Relaxed structures: ZrTiSiGe

In ZrTiSiGe, every Ti atom was replaced by V, Nb, Hf or Ta. Each began in the structure of ZrTiSiGe, and the atoms and the lattice relaxed within its symmetry.

ZrTiSiGe (Pmm2), unstable to distortion according to a learned potential, relaxed in LDA (GPAW):
{"group": "Pmm2", "cell": {"a": 3.7, "b": 7.396, "c": 4.757}, "sites": [["Ge", "2h", 0.5, 0.2596, 0.0103], ["Si", "2g", 0, 0.2391, 0.594], ["Ti", "1b", 0, 0.5, 0.9825], ["Ti", "1c", 0.5, 0, 0.6117], ["Zr", "1a", 0, 0, 0.1185], ["Zr", "1d", 0.5, 0.5, 0.4845]]}

ZrVSiGe (Pmm2), held on the lattice of ZrTiSiGe, relaxed in LDA (GPAW):
{"group": "Pmm2", "cell": {"a": 3.7, "b": 7.395, "c": 4.757}, "sites": [["Ge", "2h", 0.5, 0.2637, 0.9948], ["Si", "2g", 0, 0.2337, 0.6127], ["V", "1b", 0, 0.5, 0.9568], ["V", "1c", 0.5, 0, 0.6305], ["Zr", "1a", 0, 0, 0.1397], ["Zr", "1d", 0.5, 0.5, 0.4638]]}
